Magnetic moments of Cu2Co3MoO8 (R-3m)

The starting structure is that of Li2WCr3O8 (P-1), with Cr replaced by Co, W replaced by Mo, and Li replaced by Cu.

VASP relaxed the atoms and the lattice in PBE+U, with PBE PAW potentials (O, Co, Cu, Mo_pv), a 520 eV cutoff, Gaussian smearing of 0.05 eV, U = 3.32 eV on Co d, U = 4.38 eV on Mo d and 5×5×5 k-points along the computed cell's own vectors. r2SCAN was run once at that geometry, with no U, from the same starting spins. The spins are collinear and spin–orbit coupling is left out, so no moment has an orbital part. An atom's moment is the part within a sphere round it, so the atoms' moments needn't add up to the cell's. In a test, such moments on V to Ni lay typically 0.2 to 0.4 μB from measured ordered moments. In a test, a search of spin orders like the one below ended with antiparallel spins for three in four known antiferromagnets, and with parallel ones for seven in eight ferromagnets.

Computing times, on virtual CPUs of a shared server
Method | k-points | Work | Runs | Total CPU time
PBE+U (VASP) | 5×5×5 | 1 cell of 28 atoms, relaxed | 14 | 58 h
r2SCAN (VASP) | 5×5×5 | 1 cell of 28 atoms, fixed geometry | 1 | 2.8 h
A total includes any relaxation, mostly from another method's geometry, and further runs for band edges, spin states, other properties or references, whose cells and meshes can differ.

In a metal, r2SCAN tends to overstate moments. The PBE+U formation energy is against the pure elements, each relaxed by the same method but with no U on Co or Mo. It includes the fitted corrections of Wang et al. (2021) that the Materials Project uses: −0.687 eV for each O, −1.638 eV for each Co and −3.202 eV for each Mo. In a test on known compounds, such values lay typically 0.05 eV per atom from measured enthalpies, and over 0.18 in one case of ten. It doesn't show whether the crystal is stable against other compounds.

The crystal is trigonal (R-3m). Its 28-atom cell in JSON:
{"lattice_angstrom": [[6.0153, 0.0072, -0.0059], [3.0015, 5.213, 0.0205], [0.0056, 3.4284, 9.907]], "species": ["O", "O", "O", "O", "O", "O", "O", "O", "O", "O", "O", "O", "O", "O", "O", "O", "Co", "Co", "Co", "Co", "Co", "Co", "Cu", "Cu", "Cu", "Cu", "Mo", "Mo"], "fractional": [[0.8829, 0.7341, 0.1488], [0.3829, 0.7341, 0.6488], [0.1171, 0.2659, 0.8512], [0.6171, 0.2659, 0.3512], [0.1131, 0.2738, 0.3838], [0.6131, 0.2738, 0.8838], [0.6576, 0.7293, 0.3838], [0.1576, 0.7293, 0.8838], [0.1131, 0.7293, 0.3838], [0.6131, 0.7293, 0.8838], [0.8869, 0.2707, 0.6162], [0.3869, 0.2707, 0.1162], [0.3424, 0.2707, 0.6162], [0.8424, 0.2707, 0.1162], [0.8869, 0.7262, 0.6162], [0.3869, 0.7262, 0.1162], [0.75, 0.5, 0.25], [0.25, 0.5, 0.75], [0.25, 0.5, 0.25], [0.75, 0.5, 0.75], [0.75, 0.0, 0.25], [0.25, 0.0, 0.75], [0.8176, 0.8649, 0.9527], [0.3176, 0.8649, 0.4527], [0.1824, 0.1351, 0.0473], [0.6824, 0.1351, 0.5473], [0.5, 0.5, 0.0], [0.0, 0.5, 0.5]]}

Spin moments in μB, in the same order of atoms:
PBE+U: −0.06 −0.06 −0.06 −0.06 −0.02 −0.02 −0.02 −0.02 −0.02 −0.02 −0.02 −0.02 −0.02 −0.02 −0.02 −0.02 2.56 2.56 2.56 2.56 2.56 2.56 −0.46 −0.46 −0.46 −0.46 0.43 0.43
r2SCAN: 0.33 0.33 0.33 0.33 0.13 0.13 0.13 0.13 0.13 0.13 0.13 0.13 0.13 0.13 0.13 0.13 2.79 2.79 2.79 2.79 2.79 2.79 0.46 0.46 0.46 0.46 0.05 0.05

Net spin moment of the 28-atom cell: PBE+U gives 14.00 μB, r2SCAN gives 21.96 μB
Formation energy: PBE+U gives −1.342 eV/atom
Volume: PBE+U gives 11.07 Å³ per atom

In PBE+U the state given has antiparallel spins that don't cancel, and no gap or one of under 0.1 eV. Its spins started with sizes of 4 μB on Co, 1 μB on Cu and 1 μB on Mo. The crystal was first relaxed from a start with parallel spins, and two other patterns of signs were then tried at that geometry. The first state is the one given. The nearest other had antiparallel spins that don't cancel, with a net moment of 5.15 μB for this cell, and lay 16 meV per atom of Co, Cu or Mo above it. An order that wasn't tried may lie lower. The same was done from low starting moments on Co, which ended 36 meV per atom higher, with no moment on Co. The relaxation kept the symmetry of the atoms and their starting spins. Any distortions of under 0.02 Å were then averaged out. The crystal started in the space group P-1 and ended in R-3m. r2SCAN reached another spin state than PBE+U did.